Computed properties of InAl4P2As3 (R3m)

The starting structure is that of AlAs (F-43m), with 2/5 of the As replaced by P and 1/5 of the Al replaced by In in one ordered arrangement.

The geometry is from PBEsol (VASP, 450 eV cutoff) under symmetry constraints. Values from the machine-learned potential PET-MAD-S 1.6 follow a separate relaxation.

Computing times, on virtual CPUs of a shared server
Method | k-points | One run
PBEsol (VASP) | 8×8×8 | 5.2 min on 1 CPU
PET-MAD-S 1.6 | n/a | under 1 s on 1 CPU
One run is the wall time to compute the 10-atom cell from scratch, at fixed geometry with those k-points, plus any analysis of its bands, orbitals and charges, which differs between methods.

The formation energy's elemental references include orthorhombic P.

The crystal is trigonal (R3m). Its primitive cell in POSCAR format:
InAl4P2As3
1.0
-2.0044 3.4717 0
2.0044 3.4717 0
-2.0044 -1.1572 -16.4286
Al P As In
4 2 3 1
Direct
0.9976 0.0048 0.0072
0.5977 0.8047 0.207
0.2016 0.5969 0.3953
0.8015 0.397 0.5955
0.2497 0.5006 0.2509
0.4537 0.0925 0.6388
0.6476 0.7048 0.0572
0.8514 0.2972 0.4458
0.0471 0.9058 0.8587
0.4021 0.1957 0.7936

In has 3 As at 2.55 and 1 P at 2.54 Å.

Band gap (eV): PBEsol gives 0.68
Formation energy (eV/atom): PBEsol gives −0.404, PET-MAD-S 1.6 gives −0.577
Volume per atom (Å³): PBEsol gives 22.86, PET-MAD-S 1.6 gives 22.96
Bulk modulus (GPa): PBEsol gives 73, PET-MAD-S 1.6 gives 69
Harmonic-mean electron mass (m_e): PBEsol gives 0.332
Harmonic-mean hole mass (m_e): PBEsol gives 0.25
Shear modulus (GPa): PBEsol gives 38, PET-MAD-S 1.6 gives 38
Highest TO phonon at Γ (cm⁻¹): PBEsol gives 432, PET-MAD-S 1.6 gives 442

In PBEsol the gap is indirect; the valence edge is mainly As p.

At 0 K, PBEsol finds no imaginary vibration at the zone centre.